Trigonal MgHg5Se6 from first principles

This crystal was modelled from MgCd5Se6 (R3; itself made from CdSe by substitution) by replacing Cd by Hg.

We optimised the atoms and lattice with plane-wave r2SCAN in VASP, keeping the symmetry. We then ran the hybrid HSE06 (VASP) on the result. For comparison we relaxed it with PBEsol (Quantum ESPRESSO) and the machine-learned potential MACE-MPA-0.

Computing times, on virtual CPUs of a shared AMD EPYC server
Method | k-points | One run
r2SCAN (VASP) | 4×4×4 | not given
r2SCAN (GPAW) | 4×4×4 | 6.3 min on 8 CPUs
PBEsol (Quantum ESPRESSO) | 4×4×4 | not given
HSE06 (VASP) | 3×3×3 | not given
MACE-MPA-0 | n/a | under 1 s on 1 CPU
One run is the wall time to compute the 12-atom cell from scratch, at fixed geometry with those k-points, plus any analysis of its bands, orbitals and charges, which differs between methods.

Spin-orbit coupling is left out of the properties listed below, though the crystal holds Hg.

The crystal is trigonal, R3 (No. 146, hexagonal axes), with a = 7.526 Å, c = 21.357 Å. Its sites are Mg 3a (0, 0, 0.6664); Se 9b (0.6641, 0.0085, 0.0404), 3a (0, 0, 0.8768), 3a (0, 0, 0.5451), 3a (0, 0, 0.2061); Hg 9b (0.0006, 0.6631, 0.1660), 3a (0, 0, 0.3315), 3a (0, 0, 0.0031). Mg has 4 Se at 2.59 Å; Hg has 4 Se at 2.67 to 2.70 Å.

At 0 K, MACE-MPA-0 finds no imaginary vibration at the zone centre.

Property | r2SCAN | HSE06 | PBEsol | MACE-MPA-0
Band gap (eV) | 0.00 | 0.43 | 0.00 | n/a
Formation energy (eV/atom) | −0.433 | n/a | −0.350 | −0.378
Volume per atom (Å³) | 29.10 | n/a | 28.47 | 30.37
Bulk modulus (GPa) | n/a | n/a | n/a | 39

It has no band gap in r2SCAN.